Relaxed structures: MgY2HfO6

In MgY2HfO6, a fraction x of the Y atoms was replaced by Sc. Every composition used one cell of 10 atoms with 2 of these sites, and the atoms and the lattice relaxed.

MgY2HfO6 (R3), relaxed in vdW-DF2 (VASP):
{"group": "R3", "cell": {"a": 5.639, "c": 14.697}, "sites": [["Hf", "3a", 0, 0, 0.7824], ["Mg", "3a", 0, 0, 0.2795], ["O", "9b", 0.0152, 0.3905, 0.0496], ["O", "9b", 0.0258, 0.6326, 0.5481], ["Y", "3a", 0, 0, 0.5003], ["Y", "3a", 0, 0, 0.9989]]}

MgY2HfO6 (R3), relaxed in r2SCAN+rVV10 (our DFT code):
{"group": "R3", "cell": {"a": 5.535, "c": 14.199}, "sites": [["Hf", "3a", 0, 0, 0.782], ["Mg", "3a", 0, 0, 0.2812], ["O", "9b", 0.0177, 0.3951, 0.0482], ["O", "9b", 0.0254, 0.6294, 0.5475], ["Y", "3a", 0, 0, 0.0014], ["Y", "3a", 0, 0, 0.5026]]}

MgY2HfO6 (R3), relaxed in r2SCAN0 (our DFT code):
{"group": "R3", "cell": {"a": 5.523, "c": 14.239}, "sites": [["Hf", "3a", 0, 0, 0.2177], ["Mg", "3a", 0, 0, 0.719], ["O", "9b", 0.0606, 0.3506, 0.2846], ["O", "9b", 0.0624, 0.7026, 0.7857], ["Y", "3a", 0, 0, 0.4986], ["Y", "3a", 0, 0, 0.9997]]}

MgYScHfO6 (R3), relaxed in PBEsol (our DFT code):
{"group": "R3", "cell": {"a": 5.425, "c": 14.158}, "sites": [["Hf", "3a", 0, 0, 0.7793], ["Mg", "3a", 0, 0, 0.2818], ["O", "9b", 0.0133, 0.3144, 0.3828], ["O", "9b", 0.0295, 0.7306, 0.8842], ["Sc", "3a", 0, 0, 0.9903], ["Y", "3a", 0, 0, 0.502]]}

MgYScHfO6 (R3), relaxed in vdW-DF2 (VASP):
{"group": "R3", "cell": {"a": 5.533, "c": 14.57}, "sites": [["Hf", "3a", 0, 0, 0.2201], ["Mg", "3a", 0, 0, 0.7194], ["O", "9b", 0.0307, 0.3488, 0.2837], ["O", "9b", 0.0624, 0.6967, 0.7821], ["Sc", "3a", 0, 0, 0.0099], ["Y", "3a", 0, 0, 0.4988]]}

MgYScHfO6 (R3), relaxed in r2SCAN+rVV10 (our DFT code):
{"group": "R3", "cell": {"a": 5.427, "c": 14.156}, "sites": [["Hf", "3a", 0, 0, 0.7793], ["Mg", "3a", 0, 0, 0.2822], ["O", "9b", 0.0149, 0.3149, 0.3823], ["O", "9b", 0.0324, 0.6339, 0.5507], ["Sc", "3a", 0, 0, 0.9905], ["Y", "3a", 0, 0, 0.5031]]}

MgYScHfO6 (R3), relaxed in r2SCAN0 (our DFT code):
{"group": "R3", "cell": {"a": 5.417, "c": 14.167}, "sites": [["Hf", "3a", 0, 0, 0.7796], ["Mg", "3a", 0, 0, 0.282], ["O", "9b", 0.0146, 0.3154, 0.3827], ["O", "9b", 0.0314, 0.7314, 0.8842], ["Sc", "3a", 0, 0, 0.99], ["Y", "3a", 0, 0, 0.502]]}

MgSc2HfO6 (R3), relaxed in vdW-DF2 (VASP):
{"group": "R3", "cell": {"a": 5.402, "c": 14.544}, "sites": [["Hf", "3a", 0, 0, 0.2191], ["Mg", "3a", 0, 0, 0.7205], ["O", "9b", 0.0325, 0.3587, 0.281], ["O", "9b", 0.0359, 0.6674, 0.7824], ["Sc", "3a", 0, 0, 0.0095], ["Sc", "3a", 0, 0, 0.5067]]}

MgSc2HfO6 (R3), relaxed in r2SCAN+rVV10 (our DFT code):
{"group": "R3", "cell": {"a": 5.301, "c": 14.164}, "sites": [["Hf", "3a", 0, 0, 0.7804], ["Mg", "3a", 0, 0, 0.28], ["O", "9b", 0.0004, 0.7036, 0.8844], ["O", "9b", 0.006, 0.3051, 0.3857], ["Sc", "3a", 0, 0, 0.4932], ["Sc", "3a", 0, 0, 0.9905]]}

MgSc2HfO6 (R3), relaxed in r2SCAN0 (our DFT code):
{"group": "R3", "cell": {"a": 5.291, "c": 14.152}, "sites": [["Hf", "3a", 0, 0, 0.7806], ["Mg", "3a", 0, 0, 0.2798], ["O", "9b", 0.0056, 0.3051, 0.386], ["O", "9b", 0.0375, 0.667, 0.5511], ["Sc", "3a", 0, 0, 0.4925], ["Sc", "3a", 0, 0, 0.9901]]}
